Relaxed structures: Sn2GeSi3N8

In Sn2GeSi3N8, one Sn atom in 4 (6-fold site) was replaced by Zr or In. All runs used one cell of 28 atoms, in which the atoms and the lattice relaxed.

Sn2GeSi3N8 (R3m), relaxed in r2SCAN+rVV10:
{"group": "R3m", "cell": {"a": 5.793, "c": 14.567}, "sites": [["Ge", "3a", 0, 0, 0.7557], ["N", "3a", 0, 0, 0.1394], ["N", "3a", 0, 0, 0.6151], ["N", "9b", 0.0181, 0.5091, 0.137], ["N", "9b", 0.1829, 0.3658, 0.9432], ["Si", "9b", 0.0042, 0.5021, 0.8754], ["Sn", "3a", 0, 0, 0.3752], ["Sn", "3a", 0, 0, 0.998]]}

Sn2GeSi3N8 (R3m), relaxed in HSE06:
{"group": "R3m", "cell": {"a": 5.784, "c": 14.529}, "sites": [["Ge", "3a", 0, 0, 0.7557], ["N", "3a", 0, 0, 0.1391], ["N", "3a", 0, 0, 0.6155], ["N", "9b", 0.0183, 0.5091, 0.137], ["N", "9b", 0.1829, 0.3658, 0.9433], ["Si", "9b", 0.0041, 0.5021, 0.8753], ["Sn", "3a", 0, 0, 0.3753], ["Sn", "3a", 0, 0, 0.9976]]}

Sn2GeSi3N8 (R3m), relaxed in HSE12s:
{"group": "R3m", "cell": {"a": 5.757, "c": 14.461}, "sites": [["Ge", "3a", 0, 0, 0.7557], ["N", "3a", 0, 0, 0.139], ["N", "3a", 0, 0, 0.6158], ["N", "9b", 0.0182, 0.5091, 0.1369], ["N", "9b", 0.1829, 0.3659, 0.9433], ["Si", "9b", 0.0042, 0.5021, 0.8753], ["Sn", "3a", 0, 0, 0.3753], ["Sn", "3a", 0, 0, 0.9975]]}

Zr substituting for Sn (6-fold site) in Sn2GeSi3N8 (R3m), 1 in 4, relaxed in r2SCAN:
28
Lattice="-2.9055 -5.0325 0 -2.9055 5.0325 0 0 -3.355 -9.7678" pbc="T T T"
Sn -2.906 1.677 -9.737
N -2.906 -5.032 -8.987
N -4.214 -2.433 -8.945
N -1.597 -2.433 -8.945
N -2.906 -0.166 -8.945
Si -2.906 -3.332 -7.953
Si -4.338 -0.85 -7.953
Si -1.473 -0.85 -7.953
N -2.906 -6.644 -6.911
N -4.301 -4.227 -6.911
N -1.51 -4.227 -6.911
N -2.906 -1.677 -6.937
Ge -2.906 1.677 -6.223
Zr -2.906 -5.032 -5.511
Sn -2.906 -1.677 -4.849
N -2.906 1.677 -4.099
N -2.906 -3.508 -4.027
N -4.491 -0.762 -4.027
N -1.32 -0.762 -4.027
Si -4.376 0.829 -3.051
Si -1.435 0.829 -3.051
Si -2.906 3.375 -3.051
N -2.906 -5.032 -2.049
N -4.439 -2.563 -1.992
N -1.372 -2.563 -1.992
N -2.906 0.093 -1.992
Ge -2.906 -1.677 -1.316
Sn -2.906 1.677 -0.615

Zr substituting for Sn (6-fold site) in Sn2GeSi3N8 (R3m), 1 in 4, relaxed in PBEsol:
28
Lattice="-2.9066 -5.0345 0 -2.9066 5.0345 0 0 -3.3563 -9.7629" pbc="T T T"
Sn -2.907 1.678 -9.736
N -2.907 -5.034 -8.979
N -4.218 -2.435 -8.936
N -1.596 -2.435 -8.936
N -2.907 -0.164 -8.936
Si -2.907 -3.336 -7.944
Si -4.343 -0.849 -7.944
Si -1.471 -0.849 -7.944
N -2.907 -6.645 -6.904
N -4.302 -4.229 -6.904
N -1.512 -4.229 -6.904
N -2.907 -1.678 -6.935
Ge -2.907 1.678 -6.209
Zr -2.907 -5.034 -5.511
Sn -2.907 -1.678 -4.85
N -2.907 1.678 -4.1
N -2.907 -3.511 -4.029
N -4.494 -0.762 -4.029
N -1.32 -0.762 -4.029
Si -4.375 0.83 -3.052
Si -1.438 0.83 -3.052
Si -2.907 3.374 -3.052
N -2.907 -5.034 -2.053
N -4.441 -2.564 -1.997
N -1.373 -2.564 -1.997
N -2.907 0.093 -1.997
Ge -2.907 -1.678 -1.312
Sn -2.907 1.678 -0.613

Zr substituting for Sn (6-fold site) in Sn2GeSi3N8 (R3m), 1 in 4, relaxed in r2SCAN+rVV10:
28
Lattice="-2.9008 -5.0244 0 -2.9008 5.0244 0 0 -3.3496 -9.7498" pbc="T T T"
Sn -2.901 1.675 -9.721
N -2.901 -5.024 -8.974
N -4.208 -2.43 -8.928
N -1.594 -2.43 -8.928
N -2.901 -0.165 -8.928
Si -2.901 -3.327 -7.938
Si -4.332 -0.849 -7.938
Si -1.47 -0.849 -7.938
N -2.901 -6.634 -6.899
N -4.295 -4.22 -6.899
N -1.507 -4.22 -6.899
N -2.901 -1.675 -6.923
Ge -2.901 1.675 -6.206
Zr -2.901 -5.024 -5.5
Sn -2.901 -1.675 -4.842
N -2.901 1.675 -4.096
N -2.901 -3.501 -4.019
N -4.483 -0.762 -4.019
N -1.319 -0.762 -4.019
Si -4.368 0.827 -3.045
Si -1.433 0.827 -3.045
Si -2.901 3.369 -3.045
N -2.901 -5.024 -2.045
N -4.431 -2.558 -1.989
N -1.371 -2.558 -1.989
N -2.901 0.092 -1.989
Ge -2.901 -1.675 -1.31
Sn -2.901 1.675 -0.613

Zr substituting for Sn (6-fold site) in Sn2GeSi3N8 (R3m), 1 in 4, relaxed in HSE06:
28
Lattice="-2.8965 -5.0168 0 -2.8965 5.0168 0 0 -3.3445 -9.7208" pbc="T T T"
Sn -2.896 1.672 -9.686
N -2.896 -5.017 -8.956
N -4.201 -2.426 -8.903
N -1.592 -2.426 -8.903
N -2.896 -0.165 -8.903
Si -2.896 -3.322 -7.913
Si -4.325 -0.847 -7.913
Si -1.468 -0.847 -7.913
N -2.896 -6.622 -6.877
N -4.287 -4.214 -6.877
N -1.506 -4.214 -6.877
N -2.896 -1.672 -6.897
Ge -2.896 1.672 -6.183
Zr -2.896 -5.017 -5.483
Sn -2.896 -1.672 -4.823
N -2.896 1.672 -4.095
N -2.896 -3.497 -4.01
N -4.476 -0.76 -4.01
N -1.316 -0.76 -4.01
Si -4.362 0.826 -3.035
Si -1.431 0.826 -3.035
Si -2.896 3.364 -3.035
N -2.896 -5.017 -2.034
N -4.425 -2.555 -1.984
N -1.368 -2.555 -1.984
N -2.896 0.093 -1.984
Ge -2.896 -1.672 -1.306
Sn -2.896 1.672 -0.612

Zr substituting for Sn (6-fold site) in Sn2GeSi3N8 (R3m), 1 in 4, relaxed in HSE12s:
28
Lattice="-2.884 -4.9952 0 -2.884 4.9952 0 0 -3.3301 -9.6775" pbc="T T T"
Sn -2.884 1.665 -9.64
N -2.884 -4.995 -8.924
N -4.183 -2.415 -8.865
N -1.585 -2.415 -8.865
N -2.884 -0.165 -8.865
Si -2.884 -3.307 -7.879
Si -4.306 -0.844 -7.879
Si -1.462 -0.844 -7.879
N -2.884 -1.665 -6.864
N -2.884 -6.594 -6.849
N -4.268 -4.196 -6.849
N -1.5 -4.196 -6.849
Ge -2.884 1.665 -6.156
Zr -2.884 -4.995 -5.457
Sn -2.884 -1.665 -4.8
N -2.884 1.665 -4.082
N -2.884 -3.481 -3.99
N -4.456 -0.757 -3.99
N -1.312 -0.757 -3.99
Si -4.343 0.823 -3.02
Si -1.425 0.823 -3.02
Si -2.884 3.35 -3.02
N -2.884 -4.995 -2.021
N -4.406 -2.544 -1.974
N -1.362 -2.544 -1.974
N -2.884 0.093 -1.974
Ge -2.884 -1.665 -1.297
Sn -2.884 1.665 -0.61

In substituting for Sn (6-fold site) in Sn2GeSi3N8 (R3m), 1 in 4, spin-polarized, relaxed in r2SCAN:
28
Lattice="-2.9007 -5.0242 0 -2.9007 5.0242 0 0 -3.3495 -9.765" pbc="T T T"
Sn -2.901 1.675 -9.734
N -2.901 -5.024 -9.017
N -4.206 -2.428 -8.938
N -1.595 -2.428 -8.938
N -2.901 -0.167 -8.938
Si -2.901 -3.334 -7.939
Si -4.337 -0.845 -7.939
Si -1.464 -0.845 -7.939
N -2.901 -6.624 -6.937
N -4.286 -4.224 -6.937
N -1.515 -4.224 -6.937
N -2.901 -1.675 -6.929
Ge -2.901 1.675 -6.217
In -2.901 -5.024 -5.504
Sn -2.901 -1.675 -4.862
N -2.901 1.675 -4.111
N -2.901 -3.496 -4.005
N -4.478 -0.764 -4.005
N -1.323 -0.764 -4.005
Si -4.371 0.826 -3.052
Si -1.431 0.826 -3.052
Si -2.901 3.372 -3.052
N -2.901 -5.024 -2.032
N -4.431 -2.558 -1.996
N -1.37 -2.558 -1.996
N -2.901 0.093 -1.996
Ge -2.901 -1.675 -1.297
Sn -2.901 1.675 -0.611

In substituting for Sn (6-fold site) in Sn2GeSi3N8 (R3m), 1 in 4, spin-polarized, relaxed in PBEsol:
28
Lattice="-2.9029 -5.028 0 -2.9029 5.028 0 0 -3.352 -9.7638" pbc="T T T"
Sn -2.903 1.676 -9.735
N -2.903 -5.028 -9.015
N -4.21 -2.431 -8.933
N -1.595 -2.431 -8.933
N -2.903 -0.166 -8.933
Si -2.903 -3.339 -7.935
Si -4.343 -0.845 -7.935
Si -1.463 -0.845 -7.935
N -2.903 -6.628 -6.937
N -4.289 -4.228 -6.937
N -1.517 -4.228 -6.937
N -2.903 -1.676 -6.93
Ge -2.903 1.676 -6.208
In -2.903 -5.028 -5.502
Sn -2.903 -1.676 -4.861
N -2.903 1.676 -4.113
N -2.903 -3.498 -4.005
N -4.481 -0.765 -4.005
N -1.325 -0.765 -4.005
Si -4.372 0.828 -3.053
Si -1.434 0.828 -3.053
Si -2.903 3.372 -3.053
N -2.903 -5.028 -2.035
N -4.435 -2.561 -2.002
N -1.371 -2.561 -2.002
N -2.903 0.093 -2.002
Ge -2.903 -1.676 -1.293
Sn -2.903 1.676 -0.611

In substituting for Sn (6-fold site) in Sn2GeSi3N8 (R3m), 1 in 4, spin-polarized, relaxed in r2SCAN+rVV10:
28
Lattice="-2.8959 -5.0159 0 -2.8959 5.0159 0 0 -3.3439 -9.7476" pbc="T T T"
Sn -2.896 1.672 -9.716
N -2.896 -5.016 -9.004
N -4.2 -2.425 -8.922
N -1.592 -2.425 -8.922
N -2.896 -0.166 -8.922
Si -2.896 -3.328 -7.924
Si -4.33 -0.844 -7.924
Si -1.461 -0.844 -7.924
N -2.896 -6.614 -6.924
N -4.28 -4.217 -6.924
N -1.512 -4.217 -6.924
N -2.896 -1.672 -6.917
Ge -2.896 1.672 -6.201
In -2.896 -5.016 -5.494
Sn -2.896 -1.672 -4.855
N -2.896 1.672 -4.108
N -2.896 -3.49 -3.998
N -4.47 -0.763 -3.998
N -1.322 -0.763 -3.998
Si -4.363 0.825 -3.046
Si -1.429 0.825 -3.046
Si -2.896 3.366 -3.046
N -2.896 -5.016 -2.028
N -4.423 -2.554 -1.994
N -1.369 -2.554 -1.994
N -2.896 0.092 -1.994
Ge -2.896 -1.672 -1.293
Sn -2.896 1.672 -0.61

In substituting for Sn (6-fold site) in Sn2GeSi3N8 (R3m), 1 in 4, spin-polarized, relaxed in HSE06:
28
Lattice="-2.8911 -5.0075 0 -2.8911 5.0075 0 0 -3.3383 -9.7276" pbc="T T T"
Sn -2.891 1.669 -9.69
N -2.891 -5.007 -8.991
N -4.192 -2.42 -8.906
N -1.59 -2.42 -8.906
N -2.891 -0.166 -8.906
Si -2.891 -3.323 -7.91
Si -4.323 -0.842 -7.91
Si -1.459 -0.842 -7.91
N -2.891 -6.602 -6.908
N -4.272 -4.21 -6.908
N -1.51 -4.21 -6.908
N -2.891 -1.669 -6.898
Ge -2.891 1.669 -6.188
In -2.891 -5.007 -5.485
Sn -2.891 -1.669 -4.845
N -2.891 1.669 -4.108
N -2.891 -3.484 -3.991
N -4.463 -0.762 -3.991
N -1.319 -0.762 -3.991
Si -4.354 0.825 -3.036
Si -1.428 0.825 -3.036
Si -2.891 3.358 -3.036
N -2.891 -5.007 -2.019
N -4.417 -2.55 -1.99
N -1.365 -2.55 -1.99
N -2.891 0.093 -1.99
Ge -2.891 -1.669 -1.291
Sn -2.891 1.669 -0.608

In substituting for Sn (6-fold site) in Sn2GeSi3N8 (R3m), 1 in 4, spin-polarized, relaxed in HSE12s:
28
Lattice="-2.8782 -4.9852 0 -2.8782 4.9852 0 0 -3.3235 -9.6836" pbc="T T T"
Sn -2.878 1.662 -9.643
N -2.878 -4.985 -8.956
N -4.173 -2.409 -8.867
N -1.583 -2.409 -8.867
N -2.878 -0.166 -8.867
Si -2.878 -3.308 -7.875
Si -4.304 -0.839 -7.875
Si -1.453 -0.839 -7.875
N -2.878 -6.573 -6.877
N -4.254 -4.191 -6.877
N -1.503 -4.191 -6.877
N -2.878 -1.662 -6.865
Ge -2.878 1.662 -6.162
In -2.878 -4.985 -5.463
Sn -2.878 -1.662 -4.824
N -2.878 1.662 -4.094
N -2.878 -3.469 -3.972
N -4.443 -0.758 -3.972
N -1.313 -0.758 -3.972
Si -4.335 0.821 -3.02
Si -1.422 0.821 -3.02
Si -2.878 3.343 -3.02
N -2.878 -4.985 -2.007
N -4.397 -2.538 -1.981
N -1.36 -2.538 -1.981
N -2.878 0.092 -1.981
Ge -2.878 -1.662 -1.283
Sn -2.878 1.662 -0.605
